Y2Ni3B6 (Cmmm)

The starting structure is a calculated one, made by putting other elements into a structure from the Materials Project or the Crystallography Open Database and relaxing it with the learned potential PET-OMat.

r2SCAN: meta-GGA DFT (VASP), gave the structure
PBEsol: plane-wave DFT (GPAW), relaxed for itself
SevenNet-l3i5: machine-learned potential, relaxed for itself

Computing times, on virtual CPUs of a shared Intel Xeon server
Method | k-points | One run
r2SCAN (VASP) | 6×6×10 | not given
PBEsol (GPAW) | 6×6×10 | 2.6 min on 8 CPUs
MS-PBEl (VASP) | 6×6×10 | not given
SevenNet-l3i5 | n/a | under 1 s on 1 CPU
One run is the wall time to compute the 11-atom cell from scratch, at fixed geometry with those k-points, plus any analysis of its bands, orbitals and charges, which differs between methods.

The properties listed below are for a state with no moment on Ni. The density of states is a broadened average over interpolated bands, and can be 20% or more from the value at the Fermi level itself.

{"space_group": "Cmmm (No. 65)", "abc_angstrom": [7.703, 8.643, 3.462], "angles": [90, 90, 90], "sites": [["B", "4h", 0.1135, 0, 0.5], ["B", "8q", 0.2654, 0.1493, 0.5], ["Ni", "2c", 0, 0.5, 0.5], ["Ni", "4g", 0.2735, 0, 0], ["Y", "4i", 0, 0.2247, 0]]}

At 0 K, SevenNet-l3i5 finds no imaginary vibration in a supercell of 22 atoms.

Property | r2SCAN | PBEsol | SevenNet-l3i5
Formation energy (eV/atom) | −0.610 | −0.617 | −0.573
Volume per atom (Å³) | 10.48 | 10.27 | 10.61
Bulk modulus (GPa) | n/a | n/a | 173
Density of states within 0.4 eV of E_F (states/eV per atom) | 0.36 | 0.38 | n/a

It has no band gap in r2SCAN.